Relaxed structures: WMoS2Se2

In WMoS2Se2, every W atom was replaced by Ti, Ta or Re. Each began in the structure of WMoS2Se2, and the atoms and the lattice relaxed within its symmetry.

TiMoS2Se2 (P3m1), relaxed in PBE+D3(BJ) (VASP):
{"group": "P3m1", "cell": {"a": 3.286, "c": 12.201}, "sites": [["Mo", "1a", 0, 0, 0.7389], ["S", "1a", 0, 0, 0.3817], ["S", "1c", "2/3", "1/3", 0.6161], ["Se", "1a", 0, 0, 0.1228], ["Se", "1c", "2/3", "1/3", 0.8773], ["Ti", "1c", "2/3", "1/3", 0.2632]]}

TiMoS2Se2 (P3m1), held on the lattice of WMoS2Se2, relaxed in PBE+D3(BJ) (VASP):
{"group": "P3m1", "cell": {"a": 3.214, "c": 12.44}, "sites": [["Mo", "1a", 0, 0, 0.7387], ["S", "1a", 0, 0, 0.3817], ["S", "1c", "2/3", "1/3", 0.6161], ["Se", "1a", 0, 0, 0.1235], ["Se", "1c", "2/3", "1/3", 0.8766], ["Ti", "1c", "2/3", "1/3", 0.2634]]}
